Ir2Sn3 (C2/c)

The starting structure is a calculated one from the Alexandria database (agm003288134).

Method
The geometry is from r2SCAN (our DFT code, 500 eV cutoff) under symmetry constraints. Single-point runs followed with the hybrid HSE06 (our DFT code). Values from PBEsol (our DFT code) and the machine-learned potential PET-OMAD-S follow a separate relaxation.

Computing times, on virtual CPUs of a shared AMD EPYC server
Method | k-points | One run
r2SCAN (our DFT code) | 6×6×5 | 1.8 min on 1 CPU
r2SCAN (VASP) | 6×6×5 | not given
PBEsol (our DFT code) | 6×6×5 | 60 s on 1 CPU
r2SCAN+rVV10 (our DFT code) | 6×6×5 | 53 s on 4 CPUs
HSE06 (our DFT code) | 6×6×5 | 58 s on 8 CPUs
HSEsol (our DFT code) | 6×6×5 | 66 s on 8 CPUs
PET-OMAD-S | n/a | under 1 s on 1 CPU
One run is the wall time to compute the 10-atom cell from scratch, at fixed geometry with those k-points, plus any analysis of its bands, orbitals and charges, which differs between methods.

HSE06 tends to make a metal's bands too wide and its moments too large, so a GGA is often nearer to measurement. The density of states is a broadened average over interpolated bands, and can be 20% or more from the value at the Fermi level itself.

Structure
The crystal is monoclinic (C2/c). Its primitive cell in extended XYZ format, in Å:
10
Lattice="5.9542 -3.0492 -0.0095 5.9542 3.0492 -0.0095 -3.9851 0 5.9988" pbc="T T T"
Sn 4.958 0.622 1.49
Sn 2.965 -0.622 4.49
Sn 1.103 0.568 1.651
Sn 6.82 -0.568 4.328
Sn 8.812 0.568 1.329
Sn -0.889 -0.568 4.651
Ir 4.836 -1.622 2.967
Ir 3.087 1.622 3.013
Ir 5.08 -1.622 0.014
Ir 2.844 1.622 5.966

Properties
Property | Method and value
Formation energy (eV/atom) | r2SCAN gives −0.237, PBEsol gives −0.221, PET-OMAD-S gives −0.250
Volume per atom (Å³) | r2SCAN gives 21.76, PBEsol gives 21.35, PET-OMAD-S gives 21.29
Bulk modulus (GPa) | PBEsol gives 119, PET-OMAD-S gives 118
Density of states at E_F (states/eV per atom) | r2SCAN gives 0.34, HSE06 gives 0.26, PBEsol gives 0.36
Shear modulus (GPa) | PBEsol gives 35, PET-OMAD-S gives 47
Debye temperature from elasticity (K) | PBEsol gives 210, PET-OMAD-S gives 242

It has no band gap in r2SCAN, and the states at the Fermi level are mainly Sn p and Ir d. It has none in HSE06 or HSEsol either.

Stability
At 0 K, PBEsol finds no imaginary vibration at the zone centre.